Triclinic Y3CuSe6 from first principles

Y3CuSe6 was built from Y3CuO6 (P-1) by replacing O by Se.

How was it computed?
r2SCAN: meta-GGA DFT (our DFT code), gave the structure
PBEsol: plane-wave DFT (VASP), relaxed for itself
MGGAC: meta-GGA DFT (VASP), at the r2SCAN geometry

Computing times, on virtual CPUs of a shared AMD EPYC server
Method | k-points | One run
r2SCAN (our DFT code) | 8×5×4 | 84 s on 2 CPUs
r2SCAN (GPAW) | 8×5×4 | not given
PBEsol (VASP) | 8×5×4 | not given
r2SCAN+D3(BJ)-ATM (our DFT code) | 8×5×4 | 1.7 min on 1 CPU
MGGAC (VASP) | 8×5×4 | not given
One run is the wall time to compute the 10-atom cell from scratch, at fixed geometry with those k-points, plus any analysis of its bands, orbitals and charges, which differs between methods.

MGGAC is a meta-GGA whose exchange comes from a model hole and depends on the kinetic energy density alone. The density of states is a broadened average over interpolated bands, and can be 20% or more from the value at the Fermi level itself.

Where are the atoms?
{"space_group": "P-1 (No. 2)", "abc_angstrom": [4.279, 6.969, 8.762], "angles": [89.37, 78.85, 80.78], "sites": [["Se", "2i", 0.2012, 0.1497, 0.6984], ["Se", "2i", 0.133, 0.6856, 0.6023], ["Se", "2i", 0.419, 0.2727, 0.0252], ["Cu", "1b", 0, 0, 0.5], ["Y", "1a", 0, 0, 0], ["Y", "2i", 0.3634, 0.5529, 0.2765]]}

What does the calculation predict?
Property | r2SCAN | PBEsol | MGGAC
Band gap (eV) | 0.00 | 0.00 | 0.11
Formation energy (eV/atom) | −1.580 | −1.352 | n/a
Volume per atom (Å³) | 25.30 | 24.07 | n/a
Density of states at E_F (states/eV per atom) | 0.16 | 0.23 | n/a

It has no band gap in r2SCAN. The machine-learned potential MACE-MPA-0 has no result, as it relaxes the crystal to another structure.